Relaxed structures from a DFT study of interstitial P in ZrO2 (P21/c)

They can include metastable forms and reference structures, such as a clean host or a free molecule. Learned potentials proposed many of the starting structures, and made any amorphous part.

A periodic cell (O96PZr48, atomic moments summing to 0.7 μB), relaxed in r2SCAN:
145
Lattice="-4.2916 10.4506 -5.2504 -4.2916 -10.4506 -5.2504 -6.8758 0 10.5295" pbc="T T T"
Zr -7.661 0.222 -8.987
O -8.764 -1.336 -7.763
O -6.922 -4.355 -7.053
O -6.904 0.911 -7.082
Zr -10.34 -0.217 -6.774
Zr -8.103 -2.824 -6.352
Zr -8.107 2.406 -6.349
O -6.386 -1.722 -6.082
O -6.392 3.523 -6.018
O -4.519 -9.177 -5.361
O -4.567 -3.959 -5.365
O -9.675 1.272 -5.371
O -4.531 1.313 -5.386
O -4.53 6.486 -5.354
O -9.2 -1.267 -5.138
O -7.335 6.967 -4.453
O -7.359 -3.462 -4.425
O -7.353 1.743 -4.434
Zr -5.633 -7.621 -4.15
Zr -10.779 -2.411 -4.152
Zr -5.622 -2.357 -4.164
Zr -5.612 8.064 -4.152
Zr -5.618 2.834 -4.136
Zr -8.537 -4.998 -3.725
Zr -3.55 -4.981 -3.709
Zr -8.532 0.21 -3.733
Zr -3.387 0.249 -3.74
Zr -8.526 5.44 -3.729
Zr -3.371 5.452 -3.716
O -11.949 -0.883 -3.453
O -6.803 -6.076 -3.448
O -6.793 -0.864 -3.448
O -6.79 4.365 -3.439
O -4.947 -9.094 -2.743
O -10.121 -3.883 -2.73
O -5.021 -3.828 -2.709
O -10.1 1.33 -2.745
O -4.957 1.351 -2.739
O -4.953 6.581 -2.739
O -4.527 -6.548 -2.499
O -9.621 -1.357 -2.512
O -4.45 -1.322 -2.527
O -9.6 3.864 -2.541
O -4.466 3.888 -2.508
O -7.806 -4.367 -1.791
O -2.635 -4.4 -1.844
O -12.947 0.803 -1.811
O -7.759 0.838 -1.817
O -2.643 0.874 -1.792
O -7.776 6.09 -1.806
Zr -6.081 -5.439 -1.495
Zr -11.198 -0.247 -1.536
Zr -6.033 -0.231 -1.52
Zr -6.042 5.011 -1.519
Zr -8.967 -2.832 -1.087
Zr -3.79 -2.826 -1.12
Zr -8.917 2.382 -1.132
Zr -3.821 2.401 -1.095
Zr -8.961 7.611 -1.091
O -12.265 3.27 -0.959
O -2.05 -1.757 -0.861
O -7.239 -6.976 -0.811
O -12.364 -1.766 -0.811
O -7.221 -1.755 -0.814
O -7.176 3.443 -0.843
O -2.082 3.48 -0.823
O -7.228 8.703 -0.821
O -10.54 -3.962 -0.096
O -5.372 -3.959 -0.106
O -10.48 1.207 -0.121
O -5.378 1.254 -0.106
O -5.386 6.495 -0.111
O -10.055 -6.488 0.128
O -4.91 -6.494 0.113
O -10.046 -1.294 0.13
O -4.883 -1.284 0.109
O -9.881 3.879 0.061
O -4.896 3.962 0.126
O -8.213 -8.706 0.832
O -13.368 -3.479 0.84
O -8.206 -3.482 0.834
O -13.295 1.644 0.755
O -8.183 1.711 0.817
O -3.066 1.749 0.83
O -8.219 6.945 0.826
Zr -11.505 2.685 1.024
Zr -6.478 -7.624 1.11
Zr -11.624 -2.405 1.128
Zr -6.461 -2.414 1.104
Zr -6.481 2.833 1.11
Zr -9.394 -4.998 1.548
Zr -9.345 0.177 1.538
Zr -4.244 0.213 1.527
Zr -9.443 5.421 1.526
O -7.649 -6.076 1.804
O -12.813 -0.885 1.834
O -7.631 -0.887 1.823
O -2.499 -0.861 1.792
O -7.681 4.343 1.812
O -13.045 3.962 1.94
O -10.972 -3.883 2.54
O -5.81 -3.897 2.519
O -10.92 1.315 2.518
O -5.814 1.341 2.522
O -10.971 6.64 2.576
O -5.317 -1.354 2.744
O -5.342 3.88 2.748
O -10.472 -6.563 2.761
O -10.478 -1.348 2.759
O -10.532 3.875 2.76
O -10.493 9.131 2.763
O -8.636 -4.342 3.483
O -8.623 0.862 3.47
O -3.493 0.867 3.45
O -8.666 6.079 3.453
Zr -6.889 -5.477 3.72
Zr -12.058 -5.449 3.748
Zr -12.063 -0.202 3.735
Zr -6.887 -0.218 3.743
Zr -6.917 5.014 3.728
Zr -12.053 5.005 3.826
Zr -9.81 -8.087 4.143
Zr -9.829 -2.794 4.196
Zr -9.81 2.393 4.165
Zr -4.681 2.396 4.158
Zr -9.818 7.633 4.169
O -8.076 -1.748 4.437
O -8.09 3.488 4.445
O -6.246 -3.918 5.135
O -6.252 1.278 5.152
O -10.928 -6.501 5.385
O -5.769 -1.257 5.378
O -10.971 -1.188 5.355
O -10.916 3.969 5.399
O -10.913 9.182 5.391
O -9.091 1.789 6.097
P -8.088 -5.352 6.15
O -9.32 -3.085 6.226
Zr -7.396 -2.317 6.398
Zr -7.331 2.843 6.369
Zr -5.103 0.215 6.781
O -8.455 -0.707 7.047
O -8.512 4.365 7.08
O -6.666 1.369 7.787
Zr -7.768 -0.187 9.009

A periodic cell (O96PZr48, charge +2, atomic moments summing to 0.7 μB), relaxed in r2SCAN:
145
Lattice="-4.2916 10.4506 -5.2504 -4.2916 -10.4506 -5.2504 -6.8758 0 10.5295" pbc="T T T"
Zr -8.038 0.172 -8.853
O -8.83 -1.35 -7.717
O -6.987 0.852 -7.113
O -6.934 -4.366 -7.044
Zr -10.437 -0.225 -6.696
Zr -8.107 -2.842 -6.325
Zr -8.115 2.412 -6.328
O -6.37 -1.727 -6.133
O -6.37 3.477 -6.065
O -4.526 -3.954 -5.379
O -4.537 1.266 -5.371
O -4.509 -9.162 -5.314
O -9.683 1.261 -5.343
O -4.533 6.474 -5.345
O -9.212 -1.274 -5.123
O -7.352 -3.467 -4.432
O -7.34 1.742 -4.441
O -7.391 6.951 -4.434
Zr -5.669 -7.574 -4.151
Zr -5.61 -2.396 -4.159
Zr -10.772 -2.397 -4.119
Zr -5.62 2.844 -4.136
Zr -5.691 8.006 -4.144
Zr -8.552 -4.994 -3.717
Zr -3.376 -5.005 -3.726
Zr -8.511 0.209 -3.739
Zr -3.38 0.213 -3.716
Zr -8.559 5.426 -3.706
Zr -3.392 5.439 -3.721
O -6.777 -0.865 -3.464
O -6.808 -6.063 -3.446
O -11.942 -0.844 -3.428
O -6.81 4.357 -3.433
O -5.096 -9.061 -2.684
O -10.12 -3.881 -2.712
O -4.957 -3.882 -2.749
O -10.083 1.335 -2.742
O -4.948 1.349 -2.739
O -4.961 6.574 -2.722
O -4.471 -6.571 -2.517
O -9.581 -1.36 -2.516
O -4.469 -1.35 -2.518
O -9.634 3.874 -2.499
O -4.474 3.892 -2.509
O -7.78 -4.36 -1.799
O -2.63 -4.367 -1.81
O -7.761 0.863 -1.813
O -2.63 0.873 -1.796
O -12.909 0.97 -1.816
O -7.795 6.094 -1.79
Zr -11.112 -0.197 -1.561
Zr -6.052 -5.449 -1.516
Zr -6.035 -0.221 -1.522
Zr -6.049 5.019 -1.511
Zr -8.934 -2.831 -1.101
Zr -3.835 -2.84 -1.113
Zr -8.906 2.406 -1.115
Zr -3.825 2.399 -1.099
Zr -8.991 7.608 -1.084
O -12.325 -1.893 -0.879
O -7.238 -6.973 -0.81
O -2.105 -1.762 -0.827
O -7.215 -1.748 -0.817
O -7.2 3.489 -0.803
O -2.076 3.483 -0.826
O -7.264 8.69 -0.787
O -10.524 -3.973 -0.09
O -5.404 -3.969 -0.108
O -5.386 1.267 -0.11
O -10.437 1.358 -0.118
O -10.555 6.503 -0.089
O -5.399 6.499 -0.093
O -10.065 -6.498 0.131
O -4.907 -6.504 0.121
O -10.031 -1.267 0.113
O -4.901 -1.273 0.122
O -10.017 4.004 0.128
O -4.887 3.967 0.121
P -12.73 0.141 0.33
O -8.218 -8.713 0.827
O -8.211 -3.486 0.831
O -8.178 1.746 0.84
O -3.079 1.757 0.831
O -13.382 -3.428 0.897
O -13.229 1.591 0.854
O -8.224 6.991 0.857
Zr -6.481 -7.636 1.108
Zr -11.551 -2.537 1.069
Zr -6.473 -2.4 1.111
Zr -6.46 2.836 1.118
Zr -11.495 2.93 1.138
Zr -9.359 -5.027 1.538
Zr -9.366 0.224 1.525
Zr -4.256 0.217 1.528
Zr -9.37 5.48 1.557
O -12.843 -0.757 1.684
O -7.667 -6.122 1.842
O -7.669 -0.884 1.825
O -2.499 -0.845 1.813
O -12.819 4.311 1.845
O -7.65 4.368 1.821
O -10.953 -3.917 2.526
O -5.837 -3.891 2.529
O -10.99 1.349 2.51
O -5.832 1.344 2.527
O -10.977 6.576 2.545
O -10.497 -6.565 2.746
O -10.597 -1.356 2.729
O -5.328 3.884 2.749
O -5.344 -1.353 2.753
O -10.461 3.896 2.763
O -10.479 9.122 2.797
O -8.647 -4.357 3.465
O -8.672 0.848 3.462
O -3.546 0.847 3.476
O -8.672 6.05 3.503
Zr -6.915 -5.439 3.747
Zr -6.913 -0.219 3.746
Zr -6.913 4.992 3.733
Zr -12.084 -5.431 3.75
Zr -12.061 -0.175 3.793
Zr -12.068 5.005 3.765
Zr -9.88 -7.974 4.121
Zr -9.828 -2.824 4.166
Zr -9.818 2.392 4.175
Zr -4.691 2.401 4.167
Zr -9.843 7.606 4.176
O -8.085 3.457 4.44
O -8.113 -6.956 4.511
O -8.109 -1.737 4.456
O -6.263 1.265 5.164
O -10.908 -6.498 5.388
O -10.922 -1.257 5.381
O -5.779 -1.265 5.392
O -10.918 3.947 5.39
O -11.008 9.149 5.43
O -9.08 -3.482 6.09
O -9.089 1.741 6.092
Zr -7.347 -2.393 6.381
Zr -7.357 2.826 6.363
Zr -5.115 0.223 6.791
O -8.518 -0.866 7.098
O -8.521 4.373 7.067
O -6.691 1.356 7.801
Zr -7.795 -0.228 9.018

A periodic cell (O96PZr48, charge +4, atomic moments summing to 0.7 μB), relaxed in r2SCAN:
145
Lattice="-4.2916 10.4506 -5.2504 -4.2916 -10.4506 -5.2504 -6.8758 0 10.5295" pbc="T T T"
Zr -7.93 0.184 -8.906
O -8.803 -1.333 -7.761
O -6.925 -4.343 -7.084
O -6.977 0.848 -7.07
Zr -10.403 -0.202 -6.734
Zr -8.079 -2.803 -6.363
Zr -8.108 2.429 -6.344
O -6.33 -1.738 -6.189
O -6.354 3.481 -6.085
O -4.524 -3.956 -5.372
O -4.526 1.285 -5.356
O -4.495 6.507 -5.375
O -4.543 -9.154 -5.337
O -9.677 1.272 -5.331
O -9.195 -1.26 -5.18
O -7.346 -3.453 -4.447
O -7.339 1.789 -4.434
O -7.374 6.965 -4.447
Zr -5.67 -7.604 -4.155
Zr -10.734 -2.47 -4.215
Zr -5.591 -2.399 -4.181
Zr -5.684 8.047 -4.15
Zr -5.592 2.86 -4.147
Zr -8.433 0.218 -3.806
Zr -8.521 -5.016 -3.738
Zr -3.401 -4.993 -3.72
Zr -3.377 0.227 -3.728
Zr -8.538 5.439 -3.735
Zr -3.359 5.467 -3.746
O -6.728 -0.825 -3.526
O -6.791 4.369 -3.454
O -6.799 -6.083 -3.448
O -11.957 -0.952 -3.353
O -4.947 6.586 -2.753
O -5.053 -9.064 -2.703
O -10.097 -3.909 -2.741
O -4.965 -3.875 -2.749
O -10.103 1.329 -2.671
O -4.951 1.367 -2.732
O -9.478 -1.434 -2.626
O -4.469 -6.563 -2.526
O -4.46 -1.338 -2.53
O -9.627 3.882 -2.53
O -4.446 3.914 -2.526
O -7.777 -4.423 -1.806
O -2.632 -4.351 -1.82
Zr -10.897 -0.319 -1.755
O -7.795 0.832 -1.831
O -2.628 0.889 -1.809
O -7.774 6.091 -1.813
Zr -6.007 5.054 -1.562
Zr -6.035 -5.459 -1.516
Zr -6.027 -0.217 -1.534
O -12.971 0.798 -1.475
Zr -8.82 2.486 -1.172
Zr -8.876 -2.885 -1.101
Zr -3.83 -2.825 -1.119
Zr -3.834 2.406 -1.103
Zr -8.978 7.592 -1.104
O -7.178 -1.778 -0.854
O -7.17 3.463 -0.861
O -7.242 -6.993 -0.789
O -2.098 -1.744 -0.838
O -2.086 3.494 -0.835
O -7.257 8.706 -0.802
O -12.446 -1.328 -0.609
O -5.393 -3.965 -0.115
O -10.552 -3.936 -0.097
O -5.433 1.271 -0.106
O -10.538 6.465 -0.084
O -5.369 6.499 -0.127
O -9.954 -1.339 0.034
O -10.052 -6.484 0.12
O -4.908 -6.5 0.107
O -4.894 -1.263 0.114
P -12.729 0.232 0.106
O -11.168 0.828 0.098
O -10.059 3.896 0.101
O -4.937 3.957 0.124
O -8.433 1.742 0.734
O -8.187 -3.51 0.818
O -13.327 -3.374 0.831
O -13.315 1.666 0.835
O -3.101 1.76 0.821
O -8.188 6.937 0.794
O -8.215 -8.762 0.923
Zr -6.492 -7.628 1.098
Zr -11.519 -2.473 1.119
Zr -6.452 -2.41 1.102
Zr -6.491 2.82 1.122
Zr -11.581 2.931 1.181
Zr -9.367 -5.019 1.539
Zr -4.266 0.22 1.527
Zr -9.385 5.475 1.547
O -12.684 -0.587 1.613
Zr -9.383 0.149 1.598
O -7.675 -6.125 1.837
O -7.668 -0.887 1.814
O -2.512 -0.838 1.812
O -12.832 4.329 1.836
O -7.691 4.329 1.816
O -10.947 -3.876 2.535
O -5.822 -3.896 2.522
O -5.87 1.343 2.514
O -10.969 6.592 2.55
O -10.955 1.415 2.577
O -10.511 -6.535 2.744
O -5.344 -1.354 2.748
O -10.545 -1.34 2.724
O -5.349 3.857 2.733
O -10.47 3.944 2.761
O -10.474 9.125 2.786
O -8.586 6.232 3.446
O -8.645 -4.367 3.467
O -8.645 0.853 3.453
O -3.552 0.857 3.48
Zr -6.922 -5.453 3.735
Zr -12.1 -5.415 3.742
Zr -6.901 -0.227 3.747
Zr -6.899 5.015 3.719
Zr -12.058 -0.126 3.776
Zr -12.076 5.022 3.764
Zr -9.921 -7.914 4.156
Zr -9.82 -2.829 4.18
Zr -9.811 2.42 4.176
Zr -4.696 2.398 4.173
Zr -9.886 7.637 4.178
O -8.087 -1.753 4.447
O -8.083 3.501 4.434
O -8.112 -6.991 4.476
O -6.248 1.256 5.168
O -10.917 -6.496 5.382
O -5.762 -1.27 5.399
O -10.908 -1.246 5.364
O -10.908 3.979 5.381
O -10.995 9.158 5.406
O -9.083 -3.479 6.094
O -9.067 1.76 6.083
Zr -7.362 -2.395 6.378
Zr -7.346 2.844 6.354
Zr -5.149 0.175 6.787
O -8.505 4.402 7.044
O -8.497 -0.84 7.078
O -6.604 1.371 7.799
Zr -7.803 -0.208 9.014

A periodic cell (O48PZr24, charge -1), relaxed in r2SCAN:
73
Lattice="6.0144 -5.2253 -5.2696 6.0144 5.2253 -5.2696 3.4302 0 10.5104" pbc="T T T"
O 8.526 0.938 -7.151
Zr 10.211 -0.169 -6.732
Zr 7.432 -2.923 -6.361
O 9.014 -1.617 -5.979
O 10.923 1.345 -5.368
O 6.269 -1.34 -5.181
O 11.415 -1.17 -5.13
O 6.092 3.79 -5.048
O 8.185 1.616 -4.578
O 8.146 -3.46 -4.408
Zr 9.911 -2.343 -4.185
Zr 9.781 2.9 -4.159
Zr 6.992 0.168 -3.818
Zr 12.099 0.258 -3.729
O 8.686 -0.911 -3.403
O 5.526 1.35 -2.852
O 8.266 3.728 -2.931
O 10.536 1.383 -2.76
O 5.307 -3.869 -2.71
O 5.886 -1.343 -2.568
O 10.999 -1.324 -2.534
O 5.666 3.895 -2.437
O 2.913 1.485 -2.341
O 7.706 -4.329 -1.884
O 7.773 0.92 -1.882
O 12.88 0.949 -1.833
Zr 4.39 -0.024 -1.677
Zr 14.551 -0.251 -1.45
Zr 9.427 -0.228 -1.527
Zr 6.693 2.496 -1.193
Zr 6.479 -2.818 -1.12
O 2.983 -1.71 -0.83
O 8.217 -1.716 -0.805
O 8.133 3.758 -0.494
O 5.102 1.443 -0.239
O 10.08 1.285 -0.138
O 5.429 -1.248 0.039
P 2.595 -0.06 -0.025
O 10.549 -1.29 0.102
O 7.37 1.689 0.721
O 7.307 -3.551 0.752
O 12.414 1.711 0.767
Zr 8.995 -2.407 1.087
Zr 8.983 2.875 1.175
Zr 6.077 0.25 1.407
Zr 11.2 0.224 1.491
Zr 0.81 0.054 1.65
O 7.741 -0.957 1.794
O 12.853 -0.919 1.846
O 7.739 4.284 1.981
O 4.489 1.338 2.437
O 9.713 -3.952 2.533
O 9.623 1.313 2.495
O 10.091 -1.385 2.723
O 4.904 -1.283 2.703
O 10.124 3.876 2.795
O 6.873 0.936 3.25
Zr 8.527 -0.269 3.686
Zr 3.368 -0.252 3.755
Zr 5.63 2.348 4.054
Zr 10.689 2.324 4.145
Zr 5.622 -2.824 4.152
O 7.302 -1.675 4.482
O 7.248 3.535 4.509
O 9.204 1.171 5.09
O 4.054 1.273 5.124
O 9.176 -3.98 5.188
O 4.549 -1.278 5.38
O 6.485 1.473 5.73
Zr 8.137 -2.407 6.353
Zr 7.929 2.747 6.419
Zr 5.236 0.252 6.749
O 6.909 -0.904 7.131

A periodic cell (O48PZr24, charge +5), relaxed in HSE06:
73
Lattice="6.0144 -5.2253 -5.2696 6.0144 5.2253 -5.2696 3.4302 0 10.5104" pbc="T T T"
O 8.502 0.881 -6.933
Zr 10.158 -0.132 -6.753
Zr 7.366 -2.758 -6.409
Zr 7.319 2.526 -6.407
O 9.129 -1.765 -6.092
O 11.008 1.272 -5.39
O 11.439 -1.294 -5.247
O 6.21 -1.231 -5.156
O 6.293 4.072 -5.214
O 8.047 -3.345 -4.405
Zr 9.804 -2.309 -4.143
Zr 6.798 -4.76 -3.891
Zr 12.158 0.184 -3.757
O 8.043 2.097 -3.838
Zr 6.819 0.111 -3.62
O 8.677 -0.685 -3.538
P 7.824 3.279 -2.893
O 5.351 -3.893 -2.759
O 10.566 1.383 -2.768
O 5.235 1.333 -2.663
O 6.324 3.642 -2.726
O 5.786 -1.365 -2.558
O 10.974 -1.302 -2.575
O 12.843 0.873 -1.857
O 7.689 -4.447 -1.844
O 2.45 0.83 -1.76
O 7.517 0.706 -1.674
Zr 14.57 -0.148 -1.602
Zr 4.162 -0.25 -1.537
Zr 9.403 -0.151 -1.544
O 8.328 3.212 -1.45
Zr 6.625 -2.828 -1.15
O 8.355 -1.813 -0.916
Zr 6.259 2.178 -0.918
O 3.111 -1.844 -0.71
O 10.053 1.3 -0.124
O 4.807 1.189 0.015
O 5.533 -1.25 0.058
O 10.605 -1.212 0.102
O 7.25 -3.419 0.795
O 12.361 1.748 0.795
O 7.255 1.801 0.804
Zr 4.211 -2.433 0.991
Zr 8.995 -2.361 1.086
Zr 9.055 2.765 1.146
Zr 11.255 0.197 1.512
Zr 6.134 0.221 1.609
O 2.607 -0.82 1.707
O 7.863 4.368 1.693
O 7.85 -0.824 1.822
O 13.137 -0.829 1.862
O 9.653 -3.845 2.474
O 9.703 1.37 2.518
O 4.496 1.393 2.564
O 4.96 -1.277 2.682
O 10.158 -1.3 2.729
O 10.127 3.88 2.699
O 6.854 0.923 3.45
Zr 8.574 -0.193 3.741
Zr 3.526 0.007 3.751
Zr 5.632 -2.821 4.14
Zr 5.658 2.489 4.138
O 7.304 -1.674 4.446
O 7.421 3.488 4.4
O 9.167 -3.853 5.075
O 4.115 1.334 5.159
O 9.383 1.333 5.21
O 4.384 -1.229 5.322
O 6.399 1.771 6.064
Zr 8.039 -2.352 6.315
Zr 8.087 2.788 6.258
Zr 5.185 0.25 6.782
O 6.862 -0.882 7.108

A periodic cell (O48PZr24, charge +4, net moment 1 μB), relaxed in HSE06:
73
Lattice="6.0144 -5.2253 -5.2696 6.0144 5.2253 -5.2696 3.4302 0 10.5104" pbc="T T T"
O 8.532 0.977 -7.07
Zr 10.195 -0.218 -6.782
Zr 7.282 2.418 -6.364
O 9.046 -1.739 -6.051
O 10.939 1.247 -5.362
O 6.267 -1.262 -5.199
O 11.407 -1.344 -5.19
O 6.172 3.923 -5.141
O 8.174 -3.575 -4.47
O 8.168 1.85 -4.471
Zr 9.98 2.749 -4.178
Zr 9.908 -2.314 -4.117
Zr 7.037 0.248 -3.809
Zr 6.692 -5.06 -3.688
Zr 12.122 0.196 -3.74
O 8.71 -0.856 -3.495
O 5.283 -3.87 -2.727
O 5.98 -1.414 -2.652
O 5.383 1.328 -2.715
O 10.54 1.341 -2.749
O 11.002 -1.318 -2.522
O 5.784 3.881 -2.535
O 7.652 -4.45 -1.857
O 7.684 0.843 -1.876
O 12.868 0.894 -1.873
Zr 4.568 -0.314 -1.78
Zr 9.424 -0.22 -1.522
Zr 14.544 -0.222 -1.547
O 2.502 0.799 -1.502
Zr 6.652 2.484 -1.194
Zr 6.574 -2.889 -1.106
O 8.314 3.453 -0.971
O 8.287 -1.794 -0.862
O 3.027 -1.326 -0.638
O 10.049 1.271 -0.125
O 5.506 -1.363 0.013
O 10.557 -1.265 0.11
P 2.745 0.223 0.072
O 4.308 0.823 0.066
O 7.05 1.734 0.681
O 12.396 1.715 0.747
O 7.295 -3.535 0.774
Zr 8.989 -2.399 1.075
Zr 8.96 2.801 1.076
Zr 11.202 0.238 1.507
O 2.793 -0.601 1.574
Zr 6.079 0.147 1.571
O 7.783 -0.885 1.801
O 12.907 -0.873 1.837
O 7.804 4.303 1.793
O 9.732 -3.867 2.509
O 9.605 1.372 2.492
O 4.511 1.396 2.557
O 4.923 -1.345 2.709
O 10.094 -1.301 2.713
O 10.116 3.884 2.744
O 6.813 0.881 3.412
Zr 8.52 -0.192 3.712
Zr 3.443 -0.111 3.725
Zr 10.703 -2.692 4.11
Zr 5.632 -2.847 4.153
Zr 5.63 2.412 4.171
O 7.333 -1.709 4.444
O 7.333 3.486 4.462
O 9.205 -3.933 5.142
O 9.255 1.274 5.134
O 4.075 1.254 5.156
O 4.501 -1.267 5.393
O 6.378 1.669 6.128
Zr 8.104 -2.435 6.276
Zr 8.038 2.82 6.349
Zr 5.157 0.155 6.782
O 6.923 -0.943 7.149

A periodic cell (O48PZr24, charge +3), relaxed in HSE06:
73
Lattice="6.0144 -5.2253 -5.2696 6.0144 5.2253 -5.2696 3.4302 0 10.5104" pbc="T T T"
O 8.544 0.904 -7.066
Zr 10.277 -0.22 -6.77
Zr 7.372 -2.822 -6.35
O 9.166 -1.885 -6.137
O 11.038 1.407 -5.46
O 11.499 -1.291 -5.156
O 6.265 3.946 -5.171
O 6.25 -1.253 -5.113
O 8.229 1.496 -4.488
O 8.117 -3.471 -4.416
P 9.295 0.319 -4.398
Zr 9.923 -2.57 -4.231
Zr 4.706 -2.431 -4.12
Zr 12.241 0.178 -3.822
Zr 6.59 0.202 -3.637
O 8.553 -0.807 -3.549
O 10.183 1.02 -3.199
O 5.402 -3.89 -2.761
O 5.234 1.379 -2.712
O 10.831 -1.418 -2.533
O 5.796 -1.334 -2.496
O 5.856 3.876 -2.538
O 7.642 0.872 -1.893
O 12.686 0.881 -1.907
O 7.728 -4.361 -1.842
O 2.466 0.826 -1.786
Zr 4.178 -0.192 -1.511
Zr 14.563 -0.204 -1.536
Zr 9.4 -0.247 -1.428
Zr 6.564 -2.852 -1.147
Zr 6.533 2.423 -1.12
O 3.029 -1.721 -0.755
O 8.228 -1.7 -0.806
O 8.252 3.496 -0.809
O 10.114 1.281 -0.207
O 4.962 1.283 -0.109
O 10.549 -1.263 0.136
O 5.421 -1.188 0.106
O 7.322 -3.517 0.761
O 7.315 1.711 0.77
O 12.412 1.758 0.846
Zr 3.943 -2.197 1.047
Zr 9.024 -2.414 1.118
Zr 9.02 2.823 1.062
Zr 0.906 0.2 1.53
Zr 6.187 0.235 1.53
Zr 11.239 0.202 1.542
O 2.65 -0.901 1.818
O 12.956 -0.836 1.828
O 7.826 4.315 1.831
O 7.831 -0.915 1.859
O 9.635 -3.886 2.506
O 4.556 1.241 2.49
O 9.662 1.342 2.488
O 4.982 -1.498 2.74
O 10.11 3.876 2.73
O 10.154 -1.338 2.768
O 6.872 0.889 3.44
Zr 3.417 -0.228 3.73
Zr 8.587 -0.211 3.732
Zr 5.638 2.384 4.148
Zr 10.743 2.423 4.074
Zr 5.747 -2.758 4.266
O 7.416 -1.733 4.486
O 7.329 3.547 4.455
O 9.205 -3.962 5.137
O 4.079 1.274 5.123
O 9.245 1.307 5.173
O 4.565 -1.255 5.379
O 6.377 1.763 6.069
Zr 8.07 2.892 6.345
Zr 5.221 0.235 6.781
O 6.96 -0.852 7.081

A periodic cell (O48PZr24, charge +2, net moment 1 μB), relaxed in HSE06:
73
Lattice="6.0144 -5.2253 -5.2696 6.0144 5.2253 -5.2696 3.4302 0 10.5104" pbc="T T T"
O 8.468 0.804 -7.042
Zr 10.172 -0.236 -6.74
Zr 7.354 2.387 -6.359
O 9.057 -1.753 -5.998
O 10.954 1.26 -5.359
O 6.278 -1.286 -5.157
O 11.44 -1.231 -5.133
O 6.175 3.92 -5.099
O 8.251 -3.641 -4.425
O 8.123 1.769 -4.409
Zr 9.933 2.688 -4.219
Zr 9.987 -2.299 -4.128
Zr 6.959 0.203 -3.741
Zr 12.156 0.227 -3.72
Zr 6.57 -5.06 -3.603
O 8.686 -0.904 -3.442
O 5.394 1.327 -2.758
O 10.55 1.317 -2.755
O 5.221 -3.849 -2.692
O 5.873 -1.359 -2.544
O 11.026 -1.331 -2.513
O 5.767 3.871 -2.471
O 7.625 -4.373 -1.878
O 7.705 0.856 -1.826
O 12.866 0.897 -1.817
O 2.557 0.979 -1.835
Zr 4.345 -0.198 -1.574
Zr 9.426 -0.217 -1.525
Zr 14.558 -0.227 -1.522
Zr 6.52 -2.814 -1.101
Zr 6.565 2.384 -1.107
O 3.137 -1.892 -0.879
O 8.26 3.522 -0.864
O 8.247 -1.751 -0.827
O 5.033 1.344 -0.126
O 10.092 1.283 -0.139
O 5.431 -1.27 0.097
O 10.55 -1.261 0.11
P 2.731 0.142 0.314
O 7.262 -3.476 0.794
O 7.303 1.753 0.803
O 12.389 1.761 0.805
Zr 8.976 -2.378 1.085
Zr 9.011 2.833 1.096
Zr 6.098 0.228 1.51
Zr 11.226 0.228 1.503
O 2.626 -0.755 1.666
O 7.791 -0.87 1.809
O 12.955 -0.871 1.819
O 7.84 4.358 1.829
O 9.645 -3.862 2.523
O 4.488 1.353 2.493
O 9.653 1.361 2.493
O 4.871 -1.348 2.719
O 10.106 -1.334 2.724
O 10.143 3.902 2.78
O 6.807 0.874 3.42
Zr 8.535 -0.192 3.716
Zr 3.415 -0.164 3.775
Zr 10.722 -2.756 4.095
Zr 5.632 -2.815 4.155
Zr 5.643 2.397 4.158
O 7.357 -1.712 4.448
O 7.347 3.475 4.442
O 9.225 1.246 5.14
O 4.045 1.269 5.146
O 9.239 -3.939 5.191
O 4.549 -1.247 5.384
O 6.36 1.724 6.048
Zr 8.074 -2.345 6.347
Zr 8.066 2.77 6.352
Zr 5.187 0.22 6.811
O 6.939 -0.835 7.086

A periodic cell (O48PZr24, charge +1), relaxed in HSE06:
73
Lattice="6.0144 -5.2253 -5.2696 6.0144 5.2253 -5.2696 3.4302 0 10.5104" pbc="T T T"
O 8.476 0.813 -7.048
Zr 10.202 -0.223 -6.752
Zr 7.299 -2.765 -6.394
Zr 7.353 2.385 -6.347
O 9.063 -1.727 -6.01
O 10.954 1.268 -5.357
O 6.279 -1.297 -5.144
O 11.449 -1.227 -5.139
O 6.098 3.86 -5.096
O 8.279 -3.574 -4.421
O 8.118 1.776 -4.407
Zr 9.925 2.736 -4.208
Zr 9.974 -2.309 -4.141
Zr 6.643 -5.094 -3.661
Zr 6.958 0.203 -3.739
Zr 12.142 0.234 -3.722
O 8.69 -0.888 -3.442
O 5.398 1.324 -2.758
O 10.544 1.334 -2.757
O 5.244 -3.855 -2.704
O 5.881 -1.358 -2.535
O 11.017 -1.324 -2.515
O 5.768 3.862 -2.473
O 7.632 -4.378 -1.859
O 2.594 1.027 -1.871
O 7.709 0.862 -1.825
O 12.862 0.902 -1.821
Zr 4.34 -0.182 -1.545
Zr 9.424 -0.218 -1.526
Zr 14.552 -0.232 -1.509
Zr 6.514 -2.829 -1.115
Zr 6.563 2.393 -1.111
O 3.146 -1.907 -0.881
O 8.269 3.515 -0.855
O 8.245 -1.751 -0.829
O 5.056 1.348 -0.127
O 10.093 1.28 -0.136
O 5.442 -1.268 0.105
O 10.544 -1.264 0.116
P 2.585 0.12 0.222
O 7.264 -3.479 0.795
O 7.314 1.753 0.805
O 12.391 1.753 0.809
Zr 8.977 -2.384 1.086
Zr 9.009 2.839 1.1
Zr 6.097 0.232 1.507
Zr 11.221 0.229 1.513
O 2.659 -0.764 1.709
O 7.795 -0.874 1.809
O 12.932 -0.886 1.827
O 7.834 4.359 1.832
O 9.654 -3.866 2.524
O 4.507 1.36 2.497
O 9.653 1.365 2.498
O 4.913 -1.341 2.73
O 10.104 -1.337 2.737
O 10.145 3.906 2.795
O 6.821 0.88 3.412
Zr 8.534 -0.202 3.723
Zr 3.408 -0.168 3.754
Zr 5.632 2.391 4.148
Zr 5.636 -2.815 4.161
O 7.307 3.489 4.44
O 7.356 -1.71 4.46
O 9.225 1.225 5.141
O 4.036 1.268 5.141
O 9.206 -3.938 5.177
O 4.552 -1.251 5.392
O 6.359 1.696 6.019
Zr 8.09 -2.361 6.368
Zr 8.046 2.767 6.368
Zr 5.191 0.218 6.811
O 6.937 -0.848 7.102
